Relaxed structures: RhIn

A uniaxial stress strained RhIn along [111]. Positive strain is tensile. The atoms and the rest of the lattice relaxed, so that the only stress is the imposed one.

RhIn (Pm-3m), relaxed in MS-B86bl (VASP):
{"group": "Pm-3m", "cell": {"a": 3.205}, "sites": [["In", "1b", 0.5, 0.5, 0.5], ["Rh", "1a", 0, 0, 0]]}

RhIn (Pm-3m), +0.5% uniaxial strain along [111], relaxed in r2SCAN (VASP):
{"group": "R-3m", "cell": {"a": 4.532, "c": 5.587}, "sites": [["In", "3b", 0, 0, 0.5], ["Rh", "3a", 0, 0, 0]]}

RhIn (Pm-3m), +0.5% uniaxial strain along [111], relaxed in PBEsol (Quantum ESPRESSO):
{"group": "R-3m", "cell": {"a": 4.498, "c": 5.545}, "sites": [["In", "3b", 0, 0, 0.5], ["Rh", "3a", 0, 0, 0]]}

RhIn (Pm-3m), +0.5% uniaxial strain along [111], relaxed in MS-B86bl (VASP):
{"group": "R-3m", "cell": {"a": 4.526, "c": 5.579}, "sites": [["In", "3b", 0, 0, 0.5], ["Rh", "3a", 0, 0, 0]]}

RhIn (Pm-3m), +0.5% uniaxial strain along [111], relaxed in r2SCAN+rVV10 (VASP):
{"group": "R-3m", "cell": {"a": 4.521, "c": 5.573}, "sites": [["In", "3b", 0, 0, 0.5], ["Rh", "3a", 0, 0, 0]]}

RhIn (Pm-3m), +1% uniaxial strain along [111], relaxed in r2SCAN (VASP):
{"group": "R-3m", "cell": {"a": 4.525, "c": 5.614}, "sites": [["In", "3b", 0, 0, 0.5], ["Rh", "3a", 0, 0, 0]]}

RhIn (Pm-3m), +1% uniaxial strain along [111], relaxed in PBEsol (Quantum ESPRESSO):
{"group": "R-3m", "cell": {"a": 4.492, "c": 5.572}, "sites": [["In", "3b", 0, 0, 0.5], ["Rh", "3a", 0, 0, 0]]}

RhIn (Pm-3m), +1% uniaxial strain along [111], relaxed in MS-B86bl (VASP):
{"group": "R-3m", "cell": {"a": 4.519, "c": 5.607}, "sites": [["In", "3b", 0, 0, 0.5], ["Rh", "3a", 0, 0, 0]]}

RhIn (Pm-3m), +1% uniaxial strain along [111], relaxed in r2SCAN+rVV10 (VASP):
{"group": "R-3m", "cell": {"a": 4.514, "c": 5.6}, "sites": [["In", "3b", 0, 0, 0.5], ["Rh", "3a", 0, 0, 0]]}

RhIn (Pm-3m), +1.5% uniaxial strain along [111], relaxed in r2SCAN (VASP):
{"group": "R-3m", "cell": {"a": 4.519, "c": 5.642}, "sites": [["In", "3b", 0, 0, 0.5], ["Rh", "3a", 0, 0, 0]]}

RhIn (Pm-3m), +1.5% uniaxial strain along [111], relaxed in PBEsol (Quantum ESPRESSO):
{"group": "R-3m", "cell": {"a": 4.485, "c": 5.6}, "sites": [["In", "3b", 0, 0, 0.5], ["Rh", "3a", 0, 0, 0]]}

RhIn (Pm-3m), +1.5% uniaxial strain along [111], relaxed in MS-B86bl (VASP):
{"group": "R-3m", "cell": {"a": 4.512, "c": 5.635}, "sites": [["In", "3b", 0, 0, 0.5], ["Rh", "3a", 0, 0, 0]]}

RhIn (Pm-3m), +1.5% uniaxial strain along [111], relaxed in r2SCAN+rVV10 (VASP):
{"group": "R-3m", "cell": {"a": 4.508, "c": 5.628}, "sites": [["In", "3b", 0, 0, 0.5], ["Rh", "3a", 0, 0, 0]]}

RhIn (Pm-3m), +1.5% uniaxial strain along [111], other dimensions held, relaxed in r2SCAN (VASP):
{"group": "R-3m", "cell": {"a": 4.539, "c": 5.642}, "sites": [["In", "3b", 0, 0, 0.5], ["Rh", "3a", 0, 0, 0]]}

RhIn (Pm-3m), +1.5% uniaxial strain along [111], other dimensions held, relaxed in PBEsol (Quantum ESPRESSO):
{"group": "R-3m", "cell": {"a": 4.505, "c": 5.6}, "sites": [["In", "3b", 0, 0, 0.5], ["Rh", "3a", 0, 0, 0]]}

RhIn (Pm-3m), +1.5% uniaxial strain along [111], other dimensions held, relaxed in MS-B86bl (VASP):
{"group": "R-3m", "cell": {"a": 4.533, "c": 5.635}, "sites": [["In", "3b", 0, 0, 0.5], ["Rh", "3a", 0, 0, 0]]}

RhIn (Pm-3m), +1.5% uniaxial strain along [111], other dimensions held, relaxed in r2SCAN+rVV10 (VASP):
{"group": "R-3m", "cell": {"a": 4.527, "c": 5.628}, "sites": [["In", "3b", 0, 0, 0.5], ["Rh", "3a", 0, 0, 0]]}
